Computed properties of Mg4La6BC (C2/m)

This crystal was derived from Mg2Sc3C (Cmmm) by replacing Sc by La, then replacing 50% of the C by B in an ordered pattern.

Structure relaxed by PBEsol in the program GPAW. Also run on that structure: mBEEF (VASP). Relaxed separately: the machine-learned potential SevenNet-0 and r2SCAN (VASP).

Computing times, on virtual CPUs of a shared Intel Xeon server
Method | k-points | One run
PBEsol (GPAW) | 6×6×4 | 35 min on 8 CPUs
mBEEF (VASP) | 6×6×4 | not given
r2SCAN (VASP) | 6×6×4 | not given
SevenNet-0 | n/a | under 1 s on 1 CPU
One run is the wall time to compute the 12-atom cell from scratch, at fixed geometry with those k-points, plus any analysis of its bands, orbitals and charges, which differs between methods.

The formation energy's elemental references include diamond-cubic C. mBEEF is a meta-GGA that was fitted to molecules, solids and adsorption together. The density of states is a broadened average over interpolated bands, and can be 20% or more from the value at the Fermi level itself. A review of the runs doubts the density of states, as the average over energy may be far from the value at the Fermi level itself, and can even change the other way.

Method | Formation energy (eV/atom) | Volume per atom (Å³) | Density of states within 0.4 eV of E_F (states/eV per atom)
PBEsol | −0.015 | 27.53 | 0.97
SevenNet-0 | −0.056 | 29.02 | n/a
mBEEF | n/a | n/a | 0.87
r2SCAN | −0.078 | 28.98 | 0.94

It has no band gap in PBEsol.

At 0 K, SevenNet-0 finds it unstable, with imaginary vibration at the zone centre (down to 49i cm⁻¹).

Monoclinic, C2/m (No. 12), with a = 10.755 Å, b = 7.239 Å, c = 8.903 Å, β = 107.6°
B 2a (0, 0, 0)
C 2b (0, 1/2, 0)
Mg 4i (0.1478, 0, 0.596), 4i (0.3502, 0, 0.406)
La 4i (0.2573, 0, 0.001), 8j (0.0551, 0.261, 0.221)